Relaxed structures: Mg2ZnO3

Films of Mg2ZnO3 were cut with (001) or (100) faces. Each has the bulk's composition, and bare surfaces. Indices refer to the conventional cell of the ordered crystal (P4/nmm). On the cubic axes of the simpler crystal in which Mg and Zn aren't told apart, (001) is of the type {100} and (100) is of the type {110}. The in-plane lattice was held at the bulk's, and all atoms relaxed.

Mg2ZnO3 (P4/nmm), relaxed in HSE06 (VASP):
{"group": "P4/nmm", "origin": 2, "cell": {"a": 2.99, "c": 12.7}, "sites": [["Mg", "2c", 0.25, 0.25, 0.248], ["Mg", "2c", 0.25, 0.25, 0.9179], ["O", "2c", 0.25, 0.25, 0.0825], ["O", "2c", 0.25, 0.25, 0.4141], ["O", "2c", 0.25, 0.25, 0.7536], ["Zn", "2c", 0.25, 0.25, 0.5846]]}

The (001) surface of Mg2ZnO3 (P4/nmm), 12.7 Å film, relaxed in HSE06 (VASP):
12
Lattice="2.9897 0 0 0 2.9897 0 0 0 23.5797" pbc="T T F"
O 1.495 0 6.511
Zn 0 1.495 6.537
Mg 1.495 0 8.633
O 0 1.495 8.662
O 1.495 0 10.741
Mg 0 1.495 10.748
Mg 1.495 0 12.832
O 0 1.495 12.839
O 1.495 0 14.918
Mg 0 1.495 14.946
Zn 1.495 0 17.043
O 0 1.495 17.069

The (001) surface of Mg2ZnO3 (P4/nmm), 12.7 Å film, relaxed in PBEsol (VASP):
12
Lattice="2.9937 0 0 0 2.9937 0 0 0 23.5797" pbc="T T F"
O 1.497 0 6.499
Zn 0 1.497 6.528
Mg 1.497 0 8.619
O 0 1.497 8.652
O 1.497 0 10.737
Mg 0 1.497 10.744
Mg 1.497 0 12.836
O 0 1.497 12.843
O 1.497 0 14.927
Mg 0 1.497 14.961
Zn 1.497 0 17.052
O 0 1.497 17.08

The (001) surface of Mg2ZnO3 (P4/nmm), 12.7 Å film, relaxed in r2SCAN (VASP):
12
Lattice="2.9866 0 0 0 2.9866 0 0 0 23.5797" pbc="T T F"
O 1.493 0 6.517
Zn 0 1.493 6.537
Mg 1.493 0 8.635
O 0 1.493 8.665
O 1.493 0 10.742
Mg 0 1.493 10.749
Mg 1.493 0 12.831
O 0 1.493 12.838
O 1.493 0 14.915
Mg 0 1.493 14.945
Zn 1.493 0 17.043
O 0 1.493 17.062

The (100) surface of Mg2ZnO3 (P4/nmm), 9.0 Å film, relaxed in HSE06 (VASP):
36
Lattice="2.9897 0 0 0 12.7002 0 0 0 20.489" pbc="T T F"
O 0 5.316 6.489
O 0 1.037 6.573
Zn 0 7.474 6.592
O 0 9.545 6.574
Mg 0 3.13 6.67
Mg 0 11.651 6.675
Zn 1.495 5.326 7.841
Mg 1.495 1.038 7.934
Mg 1.495 9.523 7.942
O 1.495 3.135 7.968
O 1.495 7.452 7.983
O 1.495 11.637 7.991
O 0 1.048 9.503
Mg 0 3.179 9.532
O 0 5.265 9.487
O 0 9.566 9.519
Mg 0 11.646 9.549
Zn 0 7.405 9.553
Mg 1.495 1.054 10.94
Zn 1.495 5.296 10.936
O 1.495 3.135 10.97
O 1.495 7.435 11.002
Mg 1.495 9.521 10.957
O 1.495 11.652 10.986
O 0 1.063 12.498
Mg 0 3.177 12.547
O 0 5.248 12.506
O 0 9.566 12.521
Zn 0 7.374 12.648
Mg 0 11.662 12.555
Mg 1.495 1.049 13.814
Mg 1.495 9.57 13.818
O 1.495 3.155 13.915
Zn 1.495 5.226 13.897
O 1.495 11.663 13.916
O 1.495 7.384 14

The (100) surface of Mg2ZnO3 (P4/nmm), 9.0 Å film, relaxed in PBEsol (VASP):
36
Lattice="2.9937 0 0 0 12.6986 0 0 0 20.489" pbc="T T F"
O 0 5.336 6.487
O 0 1.037 6.565
Zn 0 7.466 6.586
O 0 9.524 6.574
Mg 0 3.141 6.653
Mg 0 11.64 6.655
Zn 1.497 5.335 7.844
Mg 1.497 1.037 7.932
O 1.497 3.141 7.962
O 1.497 7.441 7.999
Mg 1.497 9.506 7.951
O 1.497 11.628 7.986
O 0 1.049 9.499
Mg 0 3.189 9.525
O 0 5.27 9.482
O 0 9.56 9.523
Mg 0 11.642 9.544
Zn 0 7.396 9.554
Mg 1.497 1.057 10.945
Zn 1.497 5.303 10.935
O 1.497 3.138 10.966
O 1.497 7.428 11.007
Mg 1.497 9.51 10.964
O 1.497 11.65 10.99
O 0 1.071 12.503
Mg 0 3.193 12.538
O 0 5.257 12.49
O 0 9.558 12.527
Zn 0 7.364 12.645
Mg 0 11.661 12.557
Mg 1.497 1.059 13.834
Mg 1.497 9.558 13.836
O 1.497 3.175 13.914
Zn 1.497 5.233 13.903
O 1.497 11.662 13.924
O 1.497 7.363 14.002

The (100) surface of Mg2ZnO3 (P4/nmm), 9.0 Å film, relaxed in r2SCAN (VASP):
36
Lattice="2.9866 0 0 0 12.687 0 0 0 20.489" pbc="T T F"
O 0 5.325 6.502
O 0 1.04 6.58
Zn 0 7.472 6.591
O 0 9.534 6.586
Mg 0 3.138 6.668
Mg 0 11.642 6.671
Mg 1.493 1.04 7.939
Zn 1.493 5.332 7.857
O 1.493 3.135 7.972
O 1.493 7.449 7.996
Mg 1.493 9.513 7.954
O 1.493 11.626 7.993
O 0 1.047 9.503
Mg 0 3.177 9.529
O 0 5.26 9.488
Zn 0 7.399 9.549
O 0 9.56 9.522
Mg 0 11.636 9.547
Mg 1.493 1.051 10.942
Zn 1.493 5.288 10.94
O 1.493 3.127 10.967
O 1.493 7.427 11.001
Mg 1.493 9.51 10.96
O 1.493 11.64 10.986
O 0 1.061 12.495
Mg 0 3.174 12.535
O 0 5.238 12.493
O 0 9.552 12.517
Mg 0 11.647 12.55
Zn 0 7.355 12.632
Mg 1.493 1.045 13.818
Mg 1.493 9.549 13.821
O 1.493 3.153 13.903
Zn 1.493 5.215 13.898
O 1.493 11.646 13.909
O 1.493 7.362 13.987
